Relaxed structures: Zr4CuC2

One point defect at a time was put into Zr4CuC2: Cu-on-Zr antisite (next to 3 C); B interstitial. The perfect cell has 28 atoms. Its lattice was held, and the atoms relaxed.

Zr4CuC2 (Cmcm), relaxed in r2SCAN:
{"group": "Cmcm", "cell": {"a": 3.384, "b": 11.21, "c": 11.871}, "sites": [["C", "8f", 0, 0.3636, 0.06], ["Cu", "4c", 0, 0.1133, 0.25], ["Zr", "4a", 0, 0, 0], ["Zr", "4c", 0, 0.4336, 0.25], ["Zr", "8f", 0, 0.2646, 0.609]]}

Zr4CuC2 (Cmcm), relaxed in PBEsol:
{"group": "Cmcm", "cell": {"a": 3.354, "b": 11.097, "c": 11.76}, "sites": [["C", "8f", 0, 0.3639, 0.0609], ["Cu", "4c", 0, 0.1126, 0.25], ["Zr", "4a", 0, 0, 0], ["Zr", "4c", 0, 0.4329, 0.25], ["Zr", "8f", 0, 0.2655, 0.6086]]}

A neutral Cu-on-Zr antisite (next to 3 C) in Zr4CuC2 (Cmcm), 28-atom cell, relaxed in r2SCAN:
28
Lattice="1.6919 5.605 0 -6.7677 0 0 3.3839 0 11.8713" pbc="T T T"
Zr -3.374 0.026 0.01
Zr -0.005 0.022 0.016
C -3.385 4.099 0.71
C 0.006 4.093 0.713
Zr -5.074 2.649 1.295
Zr -1.688 2.664 1.295
Cu -3.361 1.286 2.991
Cu -0.022 1.292 3.001
Zr -3.386 4.881 2.963
Zr 0.002 4.854 2.974
Zr -1.733 2.663 4.727
Zr 1.731 2.653 4.704
C -3.392 4.122 5.206
C 0.003 4.057 5.261
Zr -3.398 0.016 5.997
Zr 1.705 5.58 5.989
C -1.664 1.493 6.677
C 1.664 1.481 6.669
Cu -3.388 2.767 7.118
Zr -0.001 2.956 7.279
Cu -1.859 4.286 8.766
Cu 1.845 4.297 8.788
Zr -1.714 0.718 8.868
Zr 1.715 0.833 8.896
Zr -0.003 2.998 10.569
Zr 3.393 2.97 10.556
C -1.684 1.539 11.14
C 1.688 1.57 11.15

A neutral Cu-on-Zr antisite (next to 3 C) in Zr4CuC2 (Cmcm), 28-atom cell, relaxed in PBEsol:
28
Lattice="1.6771 5.5484 0 -6.7083 0 0 3.3541 0 11.7598" pbc="T T T"
Zr -3.345 0.026 0.009
Zr -0.004 0.02 0.018
C -3.354 4.059 0.717
C 0.005 4.052 0.716
Zr -5.027 2.611 1.279
Zr -1.675 2.627 1.282
Zr -3.356 4.822 2.936
Zr 0 4.8 2.946
Cu -3.336 1.267 2.967
Cu -0.019 1.273 2.978
Zr -1.712 2.628 4.683
Zr 1.709 2.619 4.662
C 0.001 4.027 5.198
C -3.36 4.078 5.159
Zr -3.365 0.015 5.937
Zr 1.689 5.528 5.935
C -1.652 1.481 6.628
C 1.652 1.48 6.617
Cu -3.357 2.743 7.021
Zr -0.004 2.942 7.209
Cu -1.868 4.234 8.672
Cu 1.853 4.247 8.693
Zr -1.701 0.708 8.793
Zr 1.705 0.841 8.817
Zr 3.364 2.945 10.466
Zr -0.003 2.984 10.469
C -1.667 1.521 11.028
C 1.673 1.552 11.042

A neutral B interstitial in Zr4CuC2 (Cmcm), 28-atom cell, relaxed in r2SCAN:
29
Lattice="1.6919 5.605 0 -6.7677 0 0 3.3839 0 11.8713" pbc="T T T"
Zr 1.64 5.447 0.095
Zr -1.645 5.458 0.106
C 0.002 3.906 0.736
C -3.39 3.891 0.863
Zr -5.084 2.46 1.307
Zr -1.684 2.491 1.329
Cu -3.386 1.21 3.04
Cu 0.003 1.26 3.046
Zr -3.413 4.828 2.953
Zr 0.028 4.822 2.952
Zr -1.697 2.738 4.623
Zr 1.698 2.696 4.659
C -3.386 4.16 5.222
C 0.002 4.167 5.2
Zr -3.385 0.103 5.898
Zr 0.001 0.085 5.892
C -1.699 1.697 6.542
C 1.7 1.62 6.662
Zr 0.035 3.078 7.194
Zr -3.421 3.135 7.259
Zr -1.699 1.022 8.617
Zr 1.694 0.752 8.855
Cu -1.497 4.411 9.026
Cu 1.505 4.444 9.045
B 0.011 5.31 10.413
Zr 3.372 2.853 10.582
Zr 0.008 2.867 10.655
C -1.706 1.231 11.068
C 1.706 1.407 11.156

A neutral B interstitial in Zr4CuC2 (Cmcm), 28-atom cell, relaxed in PBEsol:
29
Lattice="1.6771 5.5484 0 -6.7083 0 0 3.3541 0 11.7598" pbc="T T T"
Zr -1.63 5.402 0.104
Zr 1.623 5.396 0.098
C 0.001 3.867 0.74
C -3.36 3.862 0.845
Zr -5.039 2.424 1.285
Zr -1.673 2.459 1.314
Zr -3.383 4.773 2.927
Zr 0.027 4.771 2.922
Cu -3.361 1.196 3.011
Cu 0.007 1.241 3.016
Zr -1.681 2.711 4.575
Zr 1.684 2.666 4.621
C 0.003 4.129 5.141
C -3.356 4.125 5.164
Zr -3.351 0.106 5.85
Zr 0 0.088 5.845
C -1.682 1.682 6.478
C 1.687 1.604 6.612
Zr 0.033 3.058 7.124
Zr -3.386 3.112 7.184
Zr -1.683 1.021 8.541
Zr 1.682 0.745 8.775
Cu -1.491 4.368 8.946
Cu 1.499 4.403 8.965
B 0.004 5.237 10.313
Zr 3.342 2.831 10.486
Zr 0.007 2.825 10.557
C -1.693 1.218 10.959
C 1.692 1.386 11.049
